Relaxed structures: SnCu

In SnCu, one Cu atom in 16 was replaced by Co or Zn. All runs used one cell of 32 atoms, in which the atoms and the lattice relaxed.

Co substituting for Cu in SnCu (P63/mmc), 1 in 16, relaxed in PBEsol (Quantum ESPRESSO):
{"group": "P-3m1", "cell": {"a": 8.171, "c": 10.013}, "sites": [["Co", "1a", 0, 0, 0], ["Cu", "1b", 0, 0, 0.5], ["Cu", "2c", 0, 0, 0.2539], ["Cu", "3e", 0, 0.5, 0], ["Cu", "3f", 0, 0.5, 0.5], ["Cu", "6i", 0.0031, 0.5016, 0.2477], ["Sn", "2d", "1/3", "2/3", 0.3763], ["Sn", "2d", "1/3", "2/3", 0.875], ["Sn", "6i", 0.1609, 0.3218, 0.121], ["Sn", "6i", 0.1679, 0.3359, 0.6254]]}

Zn substituting for Cu in SnCu (P63/mmc), 1 in 16, relaxed in PBEsol (Quantum ESPRESSO):
{"group": "P-3m1", "cell": {"a": 8.265, "c": 10.003}, "sites": [["Cu", "1b", 0, 0, 0.5], ["Cu", "2c", 0, 0, 0.2483], ["Cu", "3e", 0, 0.5, 0], ["Cu", "3f", 0, 0.5, 0.5], ["Cu", "6i", 0.0021, 0.5011, 0.7485], ["Sn", "2d", "1/3", "2/3", 0.3766], ["Sn", "2d", "1/3", "2/3", 0.8747], ["Sn", "6i", 0.1662, 0.3324, 0.6249], ["Sn", "6i", 0.1711, 0.3421, 0.1292], ["Zn", "1a", 0, 0, 0]]}
